Crystal record: La12Ni6Pb (Im-3)

The starting structure is Materials Project mp-1211984.

VASP relaxed the atoms and the lattice in PBE, with PBE PAW potentials (Ni_pv, La, Pb_d), a 520 eV cutoff, Gaussian smearing of 0.1 eV and 4×4×4 k-points along the computed cell's own vectors. The spins are collinear and spin–orbit coupling is left out, so no moment has an orbital part. An atom's moment is the part within a sphere round it, so the atoms' moments needn't add up to the cell's.

Computing times, on virtual CPUs of a shared Intel Xeon server
Method | k-points | Work | Runs | Total CPU time
PBE (VASP) | 4×4×4 | 1 cell of 19 atoms, relaxed | 4 | 9.9 h
A total includes any relaxation, mostly from another method's geometry, and further runs for band edges, spin states, other properties or references, whose cells and meshes can differ.

The PBE formation energy is against the pure elements, each relaxed by the same method, and has no fitted corrections. In a test on known compounds, such values lay typically 0.05 eV per atom from measured enthalpies, and over 0.18 in one case of ten. It doesn't show whether the crystal is stable against other compounds.

The crystal is cubic (Im-3). Its 19-atom cell in POSCAR format:
La12Ni6Pb
1.0
-5.1316 5.1316 5.1316
5.1316 -5.1316 5.1316
5.1316 5.1316 -5.1316
Ni La Pb
6 12 1
Direct
0.1244 0.5 0.6244
0.8756 0.5 0.3756
0.6244 0.1244 0.5
0.3756 0.8756 0.5
0.5 0.6244 0.1244
0.5 0.3756 0.8756
0.1818 0.4935 0.3117
0.8182 0.5065 0.6883
0.8182 0.1299 0.3117
0.1818 0.8701 0.6883
0.3117 0.1818 0.4935
0.6883 0.8182 0.5065
0.3117 0.8182 0.1299
0.6883 0.1818 0.8701
0.4935 0.3117 0.1818
0.5065 0.6883 0.8182
0.8701 0.6883 0.1818
0.1299 0.3117 0.8182
0 0 0

Spin moments in μB, in the same order of atoms:
PBE: 0.00 0.00 0.00 0.00 0.00 0.00 0.00 0.00 0.00 0.00 0.00 0.00 0.00 0.00 0.00 0.00 0.00 0.00 0.00

Net spin moment of the 19-atom cell: PBE gives 0.00 μB
Formation energy: PBE gives −0.315 eV/atom
Volume: PBE gives 28.45 Å³ per atom

In PBE the state given has no atom with a moment of 0.1 μB or more, and no gap or one of under 0.1 eV. Its spins started with sizes of 1.5 μB on Ni. The crystal was first relaxed from a start with parallel spins, and two other patterns of signs were then tried at that geometry. Both ended with much the same moments as the first. An order that wasn't tried may lie lower. The relaxation kept the symmetry of the atoms and their starting spins. Any distortions of under 0.02 Å were then averaged out.